Relaxed structures: CuAu3

In CuAu3, every Cu atom was replaced by Fe, Ni or Ag. Each began in the structure of CuAu3, and the atoms and the lattice relaxed within its symmetry.

FeAu3 (Pm-3m), spin-polarized, not the ground state, relaxed in PBE (GPAW):
{"group": "Pm-3m", "cell": {"a": 4.09}, "sites": [["Au", "3c", 0, 0.5, 0.5], ["Fe", "1a", 0, 0, 0]]}

FeAu3 (Pm-3m), spin-polarized, not the ground state, relaxed in r2SCAN (VASP):
{"group": "Pm-3m", "cell": {"a": 4.048}, "sites": [["Au", "3c", 0, 0.5, 0.5], ["Fe", "1a", 0, 0, 0]]}

FeAu3 (Pm-3m), spin-polarized, not the ground state, relaxed in WC (SIESTA):
{"group": "Pm-3m", "cell": {"a": 4.016}, "sites": [["Au", "3c", 0, 0.5, 0.5], ["Fe", "1a", 0, 0, 0]]}

NiAu3 (Pm-3m), relaxed in PBEsol (VASP):
{"group": "Pm-3m", "cell": {"a": 3.949}, "sites": [["Au", "3c", 0, 0.5, 0.5], ["Ni", "1a", 0, 0, 0]]}

NiAu3 (Pm-3m), relaxed in WC (SIESTA):
{"group": "Pm-3m", "cell": {"a": 3.962}, "sites": [["Au", "3c", 0, 0.5, 0.5], ["Ni", "1a", 0, 0, 0]]}

AgAu3 (Pm-3m), relaxed in WC (SIESTA):
{"group": "Pm-3m", "cell": {"a": 4.081}, "sites": [["Ag", "1a", 0, 0, 0], ["Au", "3c", 0, 0.5, 0.5]]}

AgAu3 (Pm-3m), held on the lattice of CuAu3, relaxed in PBEsol (VASP):
{"group": "Pm-3m", "cell": {"a": 3.973}, "sites": [["Ag", "1a", 0, 0, 0], ["Au", "3c", 0, 0.5, 0.5]]}

AgAu3 (Pm-3m), held on the lattice of CuAu3, relaxed in r2SCAN (VASP):
{"group": "Pm-3m", "cell": {"a": 4.012}, "sites": [["Ag", "1a", 0, 0, 0], ["Au", "3c", 0, 0.5, 0.5]]}

AgAu3 (Pm-3m), held on the lattice of CuAu3, relaxed in WC (SIESTA):
{"group": "Pm-3m", "cell": {"a": 3.989}, "sites": [["Ag", "1a", 0, 0, 0], ["Au", "3c", 0, 0.5, 0.5]]}
